Computed properties of C5SiN8 (I-4)

C5SiN8 was modelled from Ge5SiN8 (I-4; itself made from Ge3N4 by substitution) by replacing Ge by C.

Method
We optimised the atoms and lattice with plane-wave PBE in VASP, keeping the symmetry. We then ran the hybrid HSE06@PBE (GPAW) on the result. For comparison we relaxed it with the machine-learned potential PET-OMat-S.

Computing times, on virtual CPUs of a shared server
Method | k-points | One run
PBE (VASP) | 5×5×5 | not given
HSE06@PBE (GPAW) | 3×3×3 | 97 s on 2 CPUs
PET-OMat-S | n/a | under 1 s on 1 CPU
One run is the wall time to compute the 14-atom cell from scratch, at fixed geometry with those k-points, plus any analysis of its bands, orbitals and charges, which differs between methods.

The HSE06@PBE k-mesh misses a band edge, which was reached by a step of 0.48 eV along the PBE bands. The formation energy's elemental references include diamond-cubic C.

Structure
The crystal is tetragonal (I-4). Its primitive cell in POSCAR format:
C5SiN8
1.0
-3.1095 -3.1095 2.7282
3.1095 3.1095 2.7282
-3.1095 3.1095 -2.7282
N Si C
8 1 5
Direct
0.0938 0.7831 0.691
0.5642 0.3555 0.2698
0.7057 0.4358 0.7913
0.6445 0.9143 0.2087
0.2169 0.9079 0.3108
0.0857 0.2943 0.7302
0.5971 0.9062 0.6892
0.0921 0.4029 0.309
0.5 0.5 0
0.4298 0.0201 0.2174
0.25 0.75 0.5
0.8026 0.2124 0.7826
0.9799 0.1974 0.4098
0.7876 0.5702 0.5902

Stability
At 0 K, PET-OMat-S finds no imaginary vibration at the zone centre. In PBE it is unstable against its elements.

Properties
Band gap (eV): PBE gives 0.89, HSE06@PBE gives 1.90
Formation energy (eV/atom): PBE gives 0.455, PET-OMat-S gives 0.418
Volume per atom (Å³): PBE gives 7.54, PET-OMat-S gives 7.58
Bulk modulus (GPa): PET-OMat-S gives 173

In PBE the gap is indirect; the valence edge is mainly N p; the conduction edge is mainly N p and C p.